Magnetic moments of Ca2MnGeO5 (Cm)

The starting structure is that of Ca3SiO5 (R3m), with the Ca on one of its sites replaced by Mn, and Si replaced by Ge.

Method
VASP relaxed the atoms and the lattice in PBE+U, with PBE PAW potentials (O, Ca_pv, Mn_pv, Ge_d), a 520 eV cutoff, Gaussian smearing of 0.05 eV, U = 3.9 eV on Mn d and 4×4×4 k-points along the computed cell's own vectors. r2SCAN was run once at that geometry, with no U, from the same starting spins. The spins are collinear and spin–orbit coupling is left out, so no moment has an orbital part. An atom's moment is the part within a sphere round it, so the atoms' moments needn't add up to the cell's. In a test, such moments on V to Ni lay typically 0.2 to 0.4 μB from measured ordered moments. In a test, a search of spin orders like the one below ended with antiparallel spins for three in four known antiferromagnets, and with parallel ones for seven in eight ferromagnets.

Computing times, on virtual CPUs of a shared Intel Xeon server
Method | k-points | Work | Runs | Total CPU time
PBE+U (VASP) | 4×4×4 | 1 cell of 27 atoms, relaxed | 11 | 8.3 h
r2SCAN (VASP) | 4×4×4 | 1 cell of 27 atoms, fixed geometry | 1 | 1.8 h
A total includes any relaxation, mostly from another method's geometry, and further runs for band edges, spin states, other properties or references, whose cells and meshes can differ.

The PBE+U formation energy is against the pure elements, each relaxed by the same method but with no U on Mn. It includes the fitted corrections of Wang et al. (2021) that the Materials Project uses: −0.687 eV for each O and −1.668 eV for each Mn. In a test on known compounds, such values lay typically 0.05 eV per atom from measured enthalpies, and over 0.18 in one case of ten. It doesn't show whether the crystal is stable against other compounds.

Structure
The crystal is monoclinic, Cm (No. 8), with a = 12.596 Å, b = 7.182 Å, c = 9.326 Å, β = 115.8°. These and the sites are of the conventional cell, and the computed one has 27 atoms.

Element | Site | Position | Spin moment in PBE+U (μB) | Spin moment in r2SCAN (μB)
O | 2a | 0.9383, 0, 0.7538 | 0.01 | 0.02
O | 4b | 0.1708, 0.2012, 0.7098 | 0.00 | 0.00
O | 2a | 0.6698, 0, 0.4178 | −0.01 | −0.02
O | 2a | 0.7133, 0, 0.1429 | 0.00 | 0.00
O | 4b | 0.3715, 0.2989, 0.4151 | 0.02 | 0.03
O | 2a | 0.3682, 0, 0.7058 | 0.03 | 0.05
O | 4b | 0.4472, 0.3013, 0.0387 | 0.00 | 0.00
O | 2a | 0.1393, 0, 0.4204 | 0.00 | 0.00
O | 2a | 0.4992, 0, 0.5067 | 0.01 | 0.02
O | 2a | 0.1511, 0, 0.0528 | 0.00 | 0.00
O | 2a | 0.6100, 0, 0.8379 | 0.02 | 0.03
O | 2a | 0.3867, 0, 0.1576 | 0.00 | 0.00
Ca | 2a | 0.4967, 0, 0.9890 | 0.00 | 0.00
Ca | 4b | 0.2479, 0.2500, 0.9923 | 0.00 | 0.00
Ca | 4b | 0.0162, 0.2757, 0.3281 | 0.01 | 0.01
Ca | 2a | 0.2947, 0, 0.3331 | −0.01 | −0.01
Mn | 4b | 0.4822, 0.2174, 0.6627 | 4.61 | 4.53
Mn | 2a | 0.6809, 0, 0.6581 | −4.58 | −4.48
Ge | 2a | 0.7827, 0, 0.3536 | 0.00 | 0.00
Ge | 2a | 0.9939, 0, 0.9671 | 0.00 | 0.00
Ge | 2a | 0.2119, 0, 0.6340 | 0.00 | 0.00

Results
Net spin moment of the 27-atom cell: PBE+U gives 5.00 μB, r2SCAN gives 4.99 μB
Formation energy: PBE+U gives −2.678 eV/atom
Volume: PBE+U gives 14.06 Å³ per atom

In PBE+U the state given has antiparallel spins that don't cancel, and a gap at the computed k-points. Its spins started with sizes of 5 μB on Mn. The crystal was first relaxed from a start with parallel spins, and one other pattern of signs was then tried at that geometry. That lay 8 meV per atom of Mn below the first state, so it was relaxed in its turn and is the one given. The first had parallel spins, with a net moment of 15.00 μB for this cell. So small a difference leaves the true order open. The relaxation kept the symmetry of the atoms and their starting spins. Any distortions of under 0.02 Å were then averaged out. The crystal started in the space group R3m and ended in Cm. That change may belong to this one state at 0 K, and need not be seen in a sample.